Relaxed structures: ScZrRu3Ni3

The amount of Fe in ScZrRu3Ni3 was varied, by putting it in place of one Ru atom (next to 4 Ni, 4 Ru and 4 Zr) in cells of 32 and 16 atoms. In each cell the atoms and the lattice relaxed.

Fe substituting for Ru (next to 4 Ni, 4 Ru and 4 Zr) in ScZrRu3Ni3 (P-4m2), 8.33% Fe, spin-polarized, relaxed in PBEsol (VASP):
{"group": "I-4m2", "cell": {"a": 7.663, "c": 14.807}, "sites": [["Fe", "2c", 0, 0.5, 0.25], ["Ni", "2a", 0, 0, 0], ["Ni", "2b", 0, 0, 0.5], ["Ni", "4f", 0, 0.5, 0.5008], ["Ni", "8i", 0, 0.2473, 0.8781], ["Ni", "8i", 0, 0.2516, 0.3782], ["Ru", "2d", 0, 0.5, 0.75], ["Ru", "4e", 0, 0, 0.2509], ["Ru", "8i", 0, 0.251, 0.6226], ["Ru", "8i", 0, 0.2569, 0.124], ["Sc", "8g", 0.2489, 0.2489, 0], ["Zr", "8h", 0.25, 0.25, 0.25]]}

Fe substituting for Ru (next to 4 Ni, 4 Ru and 4 Zr) in ScZrRu3Ni3 (P-4m2), 16.7% Fe, spin-polarized, relaxed in PBEsol (VASP):
{"group": "I-42m", "cell": {"a": 5.407, "c": 14.78}, "sites": [["Fe", "2a", 0, 0, 0], ["Ni", "4e", 0, 0, 0.2522], ["Ni", "8i", 0.2481, 0.2481, 0.1276], ["Ru", "2b", 0, 0, 0.5], ["Ru", "8i", 0.2439, 0.2439, 0.874], ["Sc", "4d", 0, 0.5, 0.25], ["Zr", "4c", 0, 0.5, 0]]}
